Sb6S3Se2Te4 (Cm)

The starting structure is that of Sb2Te3 (R-3m), with 2/9 of the Te replaced by Se and 1/3 of the Te replaced by S in one ordered arrangement.

VASP relaxed the cell in HSE06+D3, with PBE PAW potentials (S, Se, Sb_GW, Te_GW), a 370 eV cutoff, Gaussian smearing of 0.02 eV, 25% exact exchange screened at 0.2 1/Å, Pulay mixing, and energies, forces and stresses corrected to twice the k-points along each axis by r2SCAN's change. A copy was also relaxed with r2SCAN+D3(BJ) (our DFT code).

Computing times, on virtual CPUs of a shared AMD EPYC server
Method | k-points | One run
HSE06+D3 (VASP) | 4×2×4 | not given
r2SCAN+D3(BJ) (our DFT code) | 6×3×6 | 2.3 min on 2 CPUs
r2SCAN+rVV10 (VASP) | 6×3×6 | not given
HSEsol (our DFT code) | 4×2×4 | 1.7 min on 4 CPUs
One run is the wall time to compute the 15-atom cell from scratch, at fixed geometry with those k-points, plus any analysis of its bands, orbitals and charges, which differs between methods. Semilocal runs correct the energies, forces and stresses of HSE06+D3 (VASP) for a coarse k-mesh, and a single run's time leaves them out.

Spin-orbit coupling is left out of the properties listed below, though the crystal holds Sb and Te. The formation energy's elemental references include the S8 molecule. HSE06+D3 (VASP): In tests on layered crystals, this functional mostly had a layer's own lattice within 1%, but put the layers 2 to 3% too far apart. The HSE06+D3 k-mesh is coarse, which can put its gap about 0.05 eV off.

Monoclinic, Cm (No. 8), with a = 21.172 Å, b = 4.078 Å, c = 10.344 Å, β = 104.7°
S 2a (0.0030, 0, 0.0138), 2a (0.9325, 0, 0.3168), 2a (0.4056, 0, 0.6829)
Se 2a (0.5902, 0, 0.3425), 2a (0.3329, 0, 0.9900)
Sb 2a (0.1989, 0, 0.8052), 2a (0.1272, 0, 0.1909), 2a (0.8700, 0, 0.8209), 2a (0.8094, 0, 0.1943), 2a (0.5258, 0, 0.8179), 2a (0.4666, 0, 0.1782)
Te 2a (0.2717, 0, 0.3625), 2a (0.0609, 0, 0.6437), 2a (0.7381, 0, 0.6344), 2a (0.6673, 0, 0.0058)

Method | Band gap (eV) | Formation energy (eV/atom) | Volume per atom (Å³)
HSE06+D3 | 0.53 | n/a | 28.79
r2SCAN+D3(BJ) | 0.40 | −0.208 | 29.03

LDA in the program VASP disagrees on the band gap, giving 0.11 eV. The machine-learned potential PET-OMAD-S+D3(BJ) disagrees on the volume per atom, giving 26.38 Å³.

At 0 K, rVV10 in our DFT code finds a vibration that is very soft or unstable.